Relaxed structures: Te2Se

Hydrostatic pressure was applied to Te2Se. The atoms and the lattice relaxed at each pressure.

Te2Se (R3m), relaxed in LDA (Quantum ESPRESSO):
{"group": "R3m", "cell": {"a": 4.022, "c": 18.439}, "sites": [["Se", "3a", 0, 0, 0.4835], ["Te", "3a", 0, 0, 0.0063], ["Te", "3a", 0, 0, 0.238]]}

Te2Se (R3m), relaxed in r2SCAN+D4 (VASP):
{"group": "R3m", "cell": {"a": 4.07, "c": 19.531}, "sites": [["Se", "3a", 0, 0, 0.4894], ["Te", "3a", 0, 0, 0.0005], ["Te", "3a", 0, 0, 0.238]]}

Te2Se (R3m), relaxed in HSE06+D3(BJ) (VASP):
{"group": "R3m", "cell": {"a": 3.967, "c": 18.675}, "sites": [["Se", "3a", 0, 0, 0.4852], ["Te", "3a", 0, 0, 0.0046], ["Te", "3a", 0, 0, 0.238]]}

Te2Se (R3m), at 0.5 GPa, relaxed in r2SCAN+D3(BJ) (VASP):
{"group": "R3m", "cell": {"a": 4.048, "c": 19.192}, "sites": [["Se", "3a", 0, 0, 0.4875], ["Te", "3a", 0, 0, 0.0023], ["Te", "3a", 0, 0, 0.238]]}

Te2Se (R3m), at 0.5 GPa, relaxed in LDA (Quantum ESPRESSO):
{"group": "R3m", "cell": {"a": 4.008, "c": 18.319}, "sites": [["Se", "3a", 0, 0, 0.4825], ["Te", "3a", 0, 0, 0.0072], ["Te", "3a", 0, 0, 0.2381]]}

Te2Se (R3m), at 0.5 GPa, relaxed in HSE06+D3(BJ) (VASP):
{"group": "R3m", "cell": {"a": 3.953, "c": 18.562}, "sites": [["Se", "3a", 0, 0, 0.4844], ["Te", "3a", 0, 0, 0.0054], ["Te", "3a", 0, 0, 0.238]]}

Te2Se (R3m), at 1 GPa, relaxed in r2SCAN+D3(BJ) (VASP):
{"group": "R3m", "cell": {"a": 4.034, "c": 19.026}, "sites": [["Se", "3a", 0, 0, 0.4865], ["Te", "3a", 0, 0, 0.0033], ["Te", "3a", 0, 0, 0.238]]}

Te2Se (R3m), at 1 GPa, relaxed in LDA (Quantum ESPRESSO):
{"group": "R3m", "cell": {"a": 3.994, "c": 18.221}, "sites": [["Se", "3a", 0, 0, 0.4817], ["Te", "3a", 0, 0, 0.0079], ["Te", "3a", 0, 0, 0.2381]]}

Te2Se (R3m), at 1 GPa, relaxed in HSE06+D3(BJ) (VASP):
{"group": "R3m", "cell": {"a": 3.939, "c": 18.454}, "sites": [["Se", "3a", 0, 0, 0.4836], ["Te", "3a", 0, 0, 0.0061], ["Te", "3a", 0, 0, 0.2381]]}

Te2Se (R3m), at 1.5 GPa, relaxed in r2SCAN+D3(BJ) (VASP):
{"group": "R3m", "cell": {"a": 4.021, "c": 18.888}, "sites": [["Se", "3a", 0, 0, 0.5144], ["Te", "3a", 0, 0, 0.762], ["Te", "3a", 0, 0, 0.9958]]}

Te2Se (R3m), at 1.5 GPa, relaxed in LDA (Quantum ESPRESSO):
{"group": "R3m", "cell": {"a": 3.981, "c": 18.143}, "sites": [["Se", "3a", 0, 0, 0.519], ["Te", "3a", 0, 0, 0.7618], ["Te", "3a", 0, 0, 0.9914]]}

Te2Se (R3m), at 1.5 GPa, relaxed in r2SCAN+D4 (VASP):
{"group": "R3m", "cell": {"a": 4.028, "c": 18.962}, "sites": [["Se", "3a", 0, 0, 0.4861], ["Te", "3a", 0, 0, 0.0037], ["Te", "3a", 0, 0, 0.238]]}

Te2Se (R3m), at 1.5 GPa, relaxed in HSE06+D3(BJ) (VASP):
{"group": "R3m", "cell": {"a": 3.927, "c": 18.363}, "sites": [["Se", "3a", 0, 0, 0.5171], ["Te", "3a", 0, 0, 0.7619], ["Te", "3a", 0, 0, 0.9932]]}
